Relaxed structures: Ni2Cu

In Ni2Cu, a fraction x of the Cu atoms was replaced by Li. Every composition used one cell of 12 atoms with 4 of these sites, and the atoms and the lattice relaxed.

Ni2Cu (P-3m1), spin-polarized, relaxed in r2SCAN:
{"group": "P-3m1", "cell": {"a": 2.475, "c": 6.102}, "sites": [["Cu", "1a", 0, 0, 0], ["Ni", "2d", "1/3", "2/3", 0.6626]]}

Ni2Cu (P-3m1), spin-polarized, relaxed in r2SCAN+rVV10:
{"group": "P-3m1", "cell": {"a": 2.466, "c": 6.077}, "sites": [["Cu", "1a", 0, 0, 0], ["Ni", "2d", "1/3", "2/3", 0.6626]]}

Ni2Cu (P-3m1), spin-polarized, relaxed in HISS (doubtful):
{"group": "P-3m1", "cell": {"a": 2.519, "c": 6.407}, "sites": [["Cu", "1a", 0, 0, 0], ["Ni", "2d", "1/3", "2/3", 0.3299]]}

Ni2Cu (P-3m1), spin-polarized, relaxed in HSE06 (doubtful):
{"group": "P-3m1", "cell": {"a": 2.504, "c": 6.274}, "sites": [["Cu", "1a", 0, 0, 0], ["Ni", "2d", "1/3", "2/3", 0.3374]]}

Ni8LiCu3 (P-3m1), spin-polarized, relaxed in PBEsol:
{"group": "P-3m1", "cell": {"a": 4.912, "c": 6.085}, "sites": [["Cu", "3e", 0, 0.5, 0], ["Li", "1a", 0, 0, 0], ["Ni", "2d", "1/3", "2/3", 0.67], ["Ni", "6i", 0.1675, 0.335, 0.3388]]}

Ni8LiCu3 (P-3m1), spin-polarized, relaxed in r2SCAN+rVV10:
{"group": "P-3m1", "cell": {"a": 4.922, "c": 6.085}, "sites": [["Cu", "3e", 0, 0.5, 0], ["Li", "1a", 0, 0, 0], ["Ni", "2d", "1/3", "2/3", 0.67], ["Ni", "6i", 0.1674, 0.3348, 0.3396]]}

Ni8LiCu3 (P-3m1), spin-polarized, relaxed in HSE06:
{"group": "P-3m1", "cell": {"a": 5.015, "c": 6.275}, "sites": [["Cu", "3e", 0, 0.5, 0], ["Li", "1a", 0, 0, 0], ["Ni", "2d", "1/3", "2/3", 0.6627], ["Ni", "6i", 0.1687, 0.3373, 0.3375]]}

Ni4LiCu (P2/m), spin-polarized, relaxed in r2SCAN:
{"group": "P2/m", "cell": {"a": 4.291, "b": 2.457, "c": 6.139, "beta": 90.69}, "sites": [["Cu", "1e", 0.5, 0.5, 0], ["Li", "1a", 0, 0, 0], ["Ni", "2m", 0.3355, 0, 0.3298], ["Ni", "2n", 0.1704, 0.5, 0.6541]]}

Ni4LiCu (P2/m), spin-polarized, relaxed in PBEsol:
{"group": "P2/m", "cell": {"a": 4.254, "b": 2.445, "c": 6.111, "beta": 90.46}, "sites": [["Cu", "1e", 0.5, 0.5, 0], ["Li", "1a", 0, 0, 0], ["Ni", "2m", 0.3338, 0, 0.3301], ["Ni", "2n", 0.1714, 0.5, 0.6566]]}

Ni4LiCu (P2/m), spin-polarized, relaxed in r2SCAN+rVV10:
{"group": "P2/m", "cell": {"a": 4.273, "b": 2.449, "c": 6.114, "beta": 90.7}, "sites": [["Cu", "1e", 0.5, 0.5, 0], ["Li", "1a", 0, 0, 0], ["Ni", "2m", 0.3348, 0, 0.33], ["Ni", "2n", 0.1706, 0.5, 0.6549]]}

Ni4LiCu (P2/m), spin-polarized, relaxed in HISS (doubtful):
{"group": "P2/m", "cell": {"a": 4.485, "b": 2.448, "c": 6.401, "beta": 94.0}, "sites": [["Cu", "1e", 0.5, 0.5, 0], ["Li", "1a", 0, 0, 0], ["Ni", "2m", 0.35, 0, 0.3345], ["Ni", "2n", 0.1566, 0.5, 0.6574]]}

Ni4LiCu (P2/m), spin-polarized, relaxed in HSE06 (doubtful):
{"group": "P2/m", "cell": {"a": 4.454, "b": 2.458, "c": 6.313, "beta": 92.28}, "sites": [["Cu", "1e", 0.5, 0.5, 0], ["Li", "1a", 0, 0, 0], ["Ni", "2m", 0.3486, 0, 0.3353], ["Ni", "2n", 0.1572, 0.5, 0.6564]]}

Ni8Li3Cu (P-3m1), spin-polarized, relaxed in PBEsol:
{"group": "P-3m1", "cell": {"a": 4.895, "c": 6.162}, "sites": [["Cu", "1a", 0, 0, 0], ["Li", "3e", 0, 0.5, 0], ["Ni", "2d", "1/3", "2/3", 0.6477], ["Ni", "6i", 0.1647, 0.3294, 0.3327]]}

Ni8Li3Cu (P-3m1), spin-polarized, relaxed in r2SCAN+rVV10:
{"group": "P-3m1", "cell": {"a": 4.911, "c": 6.169}, "sites": [["Cu", "1a", 0, 0, 0], ["Li", "3e", 0, 0.5, 0], ["Ni", "2d", "1/3", "2/3", 0.6445], ["Ni", "6i", 0.1644, 0.3289, 0.3329]]}

Ni8Li3Cu (P-3m1), spin-polarized, relaxed in HSE06 (doubtful):
{"group": "P-3m1", "cell": {"a": 5.009, "c": 6.346}, "sites": [["Cu", "1a", 0, 0, 0], ["Li", "3e", 0, 0.5, 0], ["Ni", "2d", "1/3", "2/3", 0.65], ["Ni", "6i", 0.165, 0.33, 0.3362]]}

Ni2Li (P-3m1), spin-polarized, relaxed in r2SCAN:
{"group": "P-3m1", "cell": {"a": 2.47, "c": 6.263}, "sites": [["Li", "1a", 0, 0, 0], ["Ni", "2d", "1/3", "2/3", 0.3419]]}

Ni2Li (P-3m1), spin-polarized, relaxed in PBEsol:
{"group": "P-3m1", "cell": {"a": 2.449, "c": 6.233}, "sites": [["Li", "1a", 0, 0, 0], ["Ni", "2d", "1/3", "2/3", 0.6603]]}

Ni2Li (P-3m1), spin-polarized, relaxed in r2SCAN+rVV10:
{"group": "P-3m1", "cell": {"a": 2.46, "c": 6.242}, "sites": [["Li", "1a", 0, 0, 0], ["Ni", "2d", "1/3", "2/3", 0.6584]]}

Ni2Li (P-3m1), spin-polarized, relaxed in HISS (doubtful):
{"group": "P-3m1", "cell": {"a": 2.487, "c": 6.626}, "sites": [["Li", "1a", 0, 0, 0], ["Ni", "2d", "1/3", "2/3", 0.333]]}

Ni2Li (P-3m1), spin-polarized, relaxed in HSE06:
{"group": "P-3m1", "cell": {"a": 2.49, "c": 6.432}, "sites": [["Li", "1a", 0, 0, 0], ["Ni", "2d", "1/3", "2/3", 0.6611]]}
